Relaxed structures: VPd2Ag

In VPd2Ag, one Pd atom in 16 was replaced by Cu or Pt. All runs used one cell of 32 atoms, in which the atoms and the lattice relaxed.

VPd2Ag (P4/mmm), relaxed in r2SCAN:
{"group": "P4/mmm", "cell": {"a": 2.77, "c": 7.81}, "sites": [["Ag", "1b", 0, 0, 0.5], ["Pd", "2h", 0.5, 0.5, 0.2272], ["V", "1a", 0, 0, 0]]}

VPd2Ag (P4/mmm), relaxed in r2SCAN+SOC:
{"group": "P4/mmm", "cell": {"a": 2.769, "c": 7.811}, "sites": [["Ag", "1b", 0, 0, 0.5], ["Pd", "2h", 0.5, 0.5, 0.2272], ["V", "1a", 0, 0, 0]]}

VPd2Ag (P4/mmm), relaxed in HSEsol:
{"group": "P4/mmm", "cell": {"a": 2.731, "c": 7.764}, "sites": [["Ag", "1b", 0, 0, 0.5], ["Pd", "2h", 0.5, 0.5, 0.227], ["V", "1a", 0, 0, 0]]}

VPd2Ag (P4/mmm), relaxed in HSE06:
{"group": "P4/mmm", "cell": {"a": 2.76, "c": 7.868}, "sites": [["Ag", "1b", 0, 0, 0.5], ["Pd", "2h", 0.5, 0.5, 0.2255], ["V", "1a", 0, 0, 0]]}

Cu substituting for Pd in VPd2Ag (P4/mmm), 1 in 16, relaxed in r2SCAN:
{"group": "I4mm", "cell": {"a": 7.804, "c": 15.646}, "sites": [["Ag", "8d", 0, 0.2488, 0.2494], ["Ag", "8d", 0, 0.2506, 0.7495], ["Cu", "2a", 0, 0, 0.1167], ["Pd", "2a", 0, 0, 0.3866], ["Pd", "2a", 0, 0, 0.6141], ["Pd", "2a", 0, 0, 0.8848], ["Pd", "4b", 0, 0.5, 0.1133], ["Pd", "4b", 0, 0.5, 0.3867], ["Pd", "8c", 0.245, 0.245, 0.1139], ["Pd", "8c", 0.2499, 0.2499, 0.3862], ["V", "8d", 0, 0.2475, 0.9997], ["V", "8d", 0, 0.249, 0.5007]]}

Cu substituting for Pd in VPd2Ag (P4/mmm), 1 in 16, relaxed in PBEsol:
{"group": "I4mm", "cell": {"a": 7.751, "c": 15.464}, "sites": [["Ag", "8d", 0, 0.2488, 0.2494], ["Ag", "8d", 0, 0.2505, 0.7496], ["Cu", "2a", 0, 0, 0.1175], ["Pd", "2a", 0, 0, 0.386], ["Pd", "2a", 0, 0, 0.6145], ["Pd", "2a", 0, 0, 0.8846], ["Pd", "4b", 0, 0.5, 0.1141], ["Pd", "4b", 0, 0.5, 0.386], ["Pd", "8c", 0.2456, 0.2456, 0.1144], ["Pd", "8c", 0.2498, 0.2498, 0.3856], ["V", "8d", 0, 0.2481, 0.9998], ["V", "8d", 0, 0.2496, 0.5005]]}

Cu substituting for Pd in VPd2Ag (P4/mmm), 1 in 16, relaxed in r2SCAN+SOC:
{"group": "I4mm", "cell": {"a": 7.8, "c": 15.65}, "sites": [["Ag", "8d", 0, 0.2488, 0.2494], ["Ag", "8d", 0, 0.2506, 0.7495], ["Cu", "2a", 0, 0, 0.1168], ["Pd", "2a", 0, 0, 0.3866], ["Pd", "2a", 0, 0, 0.6141], ["Pd", "2a", 0, 0, 0.8846], ["Pd", "4b", 0, 0.5, 0.1133], ["Pd", "4b", 0, 0.5, 0.3867], ["Pd", "8c", 0.245, 0.245, 0.1139], ["Pd", "8c", 0.2498, 0.2498, 0.3861], ["V", "8d", 0, 0.2471, 0.9997], ["V", "8d", 0, 0.2491, 0.5008]]}

Cu substituting for Pd in VPd2Ag (P4/mmm), 1 in 16, relaxed in HSEsol:
{"group": "I4mm", "cell": {"a": 7.697, "c": 15.554}, "sites": [["Ag", "8d", 0, 0.2493, 0.2497], ["Ag", "8d", 0, 0.2504, 0.7494], ["Cu", "2a", 0, 0, 0.1184], ["Pd", "2a", 0, 0, 0.3865], ["Pd", "2a", 0, 0, 0.614], ["Pd", "2a", 0, 0, 0.8849], ["Pd", "4b", 0, 0.5, 0.1132], ["Pd", "4b", 0, 0.5, 0.3866], ["Pd", "8c", 0.2447, 0.2447, 0.1137], ["Pd", "8c", 0.2499, 0.2499, 0.8862], ["V", "8d", 0, 0.2481, 0.9994], ["V", "8d", 0, 0.2484, 0.5007]]}

Cu substituting for Pd in VPd2Ag (P4/mmm), 1 in 16, relaxed in HSE06:
{"group": "I4mm", "cell": {"a": 7.777, "c": 15.769}, "sites": [["Ag", "8d", 0, 0.2495, 0.2498], ["Ag", "8d", 0, 0.2505, 0.7494], ["Cu", "2a", 0, 0, 0.118], ["Pd", "2a", 0, 0, 0.387], ["Pd", "2a", 0, 0, 0.6135], ["Pd", "2a", 0, 0, 0.8855], ["Pd", "4b", 0, 0.5, 0.1122], ["Pd", "4b", 0, 0.5, 0.3875], ["Pd", "8c", 0.2445, 0.2445, 0.113], ["Pd", "8c", 0.2499, 0.2499, 0.8869], ["V", "8d", 0, 0.2473, 0.9992], ["V", "8d", 0, 0.2474, 0.5008]]}

Pt substituting for Pd in VPd2Ag (P4/mmm), 1 in 16, relaxed in r2SCAN:
{"group": "I4mm", "cell": {"a": 7.84, "c": 15.615}, "sites": [["Ag", "8d", 0, 0.2496, 0.2501], ["Ag", "8d", 0, 0.2505, 0.7501], ["Pd", "2a", 0, 0, 0.3868], ["Pd", "2a", 0, 0, 0.6138], ["Pd", "2a", 0, 0, 0.8852], ["Pd", "4b", 0, 0.5, 0.1133], ["Pd", "4b", 0, 0.5, 0.3865], ["Pd", "8c", 0.2489, 0.2489, 0.6141], ["Pd", "8c", 0.2499, 0.2499, 0.3866], ["Pt", "2a", 0, 0, 0.1099], ["V", "8d", 0, 0.2488, 0.0003], ["V", "8d", 0, 0.2501, 0.5001]]}

Pt substituting for Pd in VPd2Ag (P4/mmm), 1 in 16, relaxed in PBEsol:
{"group": "I4mm", "cell": {"a": 7.784, "c": 15.435}, "sites": [["Ag", "8d", 0, 0.2497, 0.2501], ["Ag", "8d", 0, 0.2504, 0.7501], ["Pd", "2a", 0, 0, 0.3862], ["Pd", "2a", 0, 0, 0.6143], ["Pd", "2a", 0, 0, 0.8848], ["Pd", "4b", 0, 0.5, 0.114], ["Pd", "4b", 0, 0.5, 0.3858], ["Pd", "8c", 0.2491, 0.2491, 0.6146], ["Pd", "8c", 0.25, 0.25, 0.3859], ["Pt", "2a", 0, 0, 0.1113], ["V", "8d", 0, 0.2488, 0.0002], ["V", "8d", 0, 0.2502, 0.5]]}

Pt substituting for Pd in VPd2Ag (P4/mmm), 1 in 16, relaxed in r2SCAN+SOC:
{"group": "I4mm", "cell": {"a": 7.836, "c": 15.616}, "sites": [["Ag", "8d", 0, 0.2495, 0.25], ["Ag", "8d", 0, 0.2505, 0.7501], ["Pd", "2a", 0, 0, 0.3868], ["Pd", "2a", 0, 0, 0.6139], ["Pd", "2a", 0, 0, 0.885], ["Pd", "4b", 0, 0.5, 0.1134], ["Pd", "4b", 0, 0.5, 0.3864], ["Pd", "8c", 0.249, 0.249, 0.6142], ["Pd", "8c", 0.2499, 0.2499, 0.3865], ["Pt", "2a", 0, 0, 0.1098], ["V", "8d", 0, 0.2485, 0.0003], ["V", "8d", 0, 0.2501, 0.5001]]}

Pt substituting for Pd in VPd2Ag (P4/mmm), 1 in 16, relaxed in HSEsol:
{"group": "I4mm", "cell": {"a": 7.733, "c": 15.51}, "sites": [["Ag", "8d", 0, 0.2496, 0.25], ["Ag", "8d", 0, 0.2505, 0.7501], ["Pd", "2a", 0, 0, 0.387], ["Pd", "2a", 0, 0, 0.6139], ["Pd", "2a", 0, 0, 0.8854], ["Pd", "4b", 0, 0.5, 0.1132], ["Pd", "4b", 0, 0.5, 0.3867], ["Pd", "8c", 0.2489, 0.2489, 0.6141], ["Pd", "8c", 0.2497, 0.2497, 0.3865], ["Pt", "2a", 0, 0, 0.1099], ["V", "8d", 0, 0.2484, 0.0003], ["V", "8d", 0, 0.2501, 0.5]]}

Pt substituting for Pd in VPd2Ag (P4/mmm), 1 in 16, relaxed in HSE06:
{"group": "I4mm", "cell": {"a": 7.812, "c": 15.723}, "sites": [["Ag", "8d", 0, 0.2495, 0.2499], ["Ag", "8d", 0, 0.2506, 0.7501], ["Pd", "2a", 0, 0, 0.388], ["Pd", "2a", 0, 0, 0.6131], ["Pd", "2a", 0, 0, 0.8857], ["Pd", "4b", 0, 0.5, 0.1123], ["Pd", "4b", 0, 0.5, 0.3875], ["Pd", "8c", 0.2489, 0.2489, 0.6134], ["Pd", "8c", 0.2496, 0.2496, 0.3873], ["Pt", "2a", 0, 0, 0.1089], ["V", "8d", 0, 0.2475, 0.0003], ["V", "8d", 0, 0.2505, 0.5001]]}
